Computed properties of TaNbAu (P4/nmm)

TaNbAu was derived from TaNbPd (P4/nmm) by replacing Pd by Au.

How was it computed?
r2SCAN: meta-GGA DFT, gave the structure
HSE06: hybrid DFT, relaxed for itself

Computing times, on virtual CPUs of a shared AMD EPYC server
Method | k-points | One run
r2SCAN | 12×12×4 | 70 s on 1 CPU
r2SCAN+SOC | 12×12×4 | 58 s on 2 CPUs
HSE06 | 10×10×3 | 51 s on 4 CPUs
HSE12 | 10×10×3 | 51 s on 4 CPUs
PBEsol+DMFT (w2dynamics) | 12×12×4 | not given
One run is the wall time to compute the 6-atom cell from scratch, at fixed geometry with those k-points, plus any analysis of its bands, orbitals and charges, which differs between methods. DMFT's k-points and times are for primitive cells, which can have fewer atoms, and one run covers its bands and all the iterations of its loop.

The plasma energy is the unscreened one, from the bands' slopes on the Fermi surface, which was sampled on a fine grid of its own, and not on the k-mesh. It is not the plasmon's energy, which is shifted by transitions between bands. Among metals that have been measured, Drude fits to optical data mostly come within 10% of such values for simple and noble metals. They are up to about 40% lower for transition metals and their compounds, and lower still for strongly correlated ones. The mean over directions is a root mean square. Spin-orbit coupling can matter with Au and Ta: in tests on metals with 5d elements, it lowered the plasma energy by 5% typically and 17% at most. The resistivity is only the part that phonons cause in a perfect, ordered crystal, by the Boltzmann equation with harmonic phonons and no thermal expansion. In tests, half of 74 compounds measured 1.1 to 2 times r2SCAN's value, or 1.2 to 2.1 times PBEsol's, in part from their defects. A quarter measured more, carbides often several times as much, and a few about a third less than was computed. Spin-orbit coupling is left out, and can matter with Au or Ta: in tests with Ta, W, Re, Ir and Pt, leaving it out put the resistivity 4 to 36% low. The mean over directions is the inverse of the mean conductivity, and is near a polycrystal's value. HSE06 tends to make a metal's bands too wide and its moments too large, so a GGA is often nearer to measurement.

Where are the atoms?
Tetragonal, P4/nmm (No. 129, origin choice 1), with a = 3.364 Å, c = 9.390 Å
Nb 2c (0, 1/2, 0.415)
Au 2c (0, 1/2, 0.085)
Ta 2c (1/2, 0, 0.244)

What is known of its stability?
At 0 K, r2SCAN finds no imaginary vibration in a supercell of 192 atoms.

What does the calculation predict?
Property | Method and value
Formation energy (eV/atom) | r2SCAN gives −0.135, HSE06 gives −0.148
Volume per atom (Å³) | r2SCAN gives 17.71, HSE06 gives 17.63
Resistivity from phonons at 300 K (mean over directions), in μΩ cm | r2SCAN gives 22.9
Drude plasma energy (mean over directions), in eV | r2SCAN gives 4.73

It has no band gap in r2SCAN, and the states at the Fermi level are mainly Ta d and Nb d. It has none in HSE06 or HSE12 either. Dynamical mean-field theory (PBEsol+DMFT in w2dynamics; U = 3 eV and J = 0.48 eV on Nb d) describes the paramagnet at 600 K. Such results depend on U and J. The paramagnet is a Fermi liquid. It has a mass enhancement of 1.0 and no large unscreened d moment.